Relaxed structures: Sr2SnO4

In Sr2SnO4, a fraction x of the Sr atoms was replaced by Ba. Every composition used one cell of 14 atoms with 4 of these sites, and the atoms and the lattice relaxed.

Sr2SnO4 (Cmce), relaxed in PBEsol (VASP):
{"group": "Cmce", "cell": {"a": 5.715, "b": 12.438, "c": 5.843}, "sites": [["O", "8e", 0.25, 0.0207, 0.25], ["O", "8f", 0, 0.1637, 0.9446], ["Sn", "4a", 0, 0, 0], ["Sr", "8f", 0, 0.1469, 0.5146]]}

Sr2SnO4 (Cmce), relaxed in r2SCAN (VASP):
{"group": "Cmce", "cell": {"a": 5.725, "b": 12.568, "c": 5.816}, "sites": [["O", "8e", 0.25, 0.0166, 0.25], ["O", "8f", 0, 0.1628, 0.9535], ["Sn", "4a", 0, 0, 0], ["Sr", "8f", 0, 0.1469, 0.5125]]}

BaSr3Sn2O8 (Cm), relaxed in r2SCAN (VASP):
{"group": "Cm", "cell": {"a": 12.771, "b": 5.773, "c": 5.825, "beta": 90.16}, "sites": [["Ba", "2a", 0.35, 0, 0.9959], ["O", "2a", 0.1574, 0, 0.0399], ["O", "2a", 0.1631, 0.5, 0.4608], ["O", "2a", 0.3375, 0.5, 0.961], ["O", "2a", 0.3385, 0, 0.5231], ["O", "4b", 0.0146, 0.249, 0.7489], ["O", "4b", 0.4904, 0.2549, 0.2557], ["Sn", "2a", 0.0011, 0.5, 0.5006], ["Sn", "2a", 0.4988, 0.5, 0.9997], ["Sr", "2a", 0.145, 0, 0.4869], ["Sr", "2a", 0.145, 0.5, 0.0132], ["Sr", "2a", 0.354, 0.5, 0.5099]]}

BaSrSnO4 (Cmc21), relaxed in r2SCAN (VASP):
{"group": "Cmc2_1", "cell": {"a": 5.814, "b": 12.981, "c": 5.834}, "sites": [["Ba", "4a", 0, 0.3992, 0.5019], ["O", "4a", 0, 0.0874, 0.0274], ["O", "4a", 0, 0.4059, 0.9857], ["O", "8b", 0.2474, 0.2433, 0.7475], ["Sn", "4a", 0, 0.2479, 0.9998], ["Sr", "4a", 0, 0.1063, 0.4903]]}

Ba2SnO4 (I4/mmm), relaxed in PBEsol (VASP):
{"group": "I4/mmm", "cell": {"a": 4.153, "c": 13.163}, "sites": [["Ba", "4e", 0, 0, 0.354], ["O", "4c", 0, 0.5, 0], ["O", "4e", 0, 0, 0.1574], ["Sn", "2a", 0, 0, 0]]}
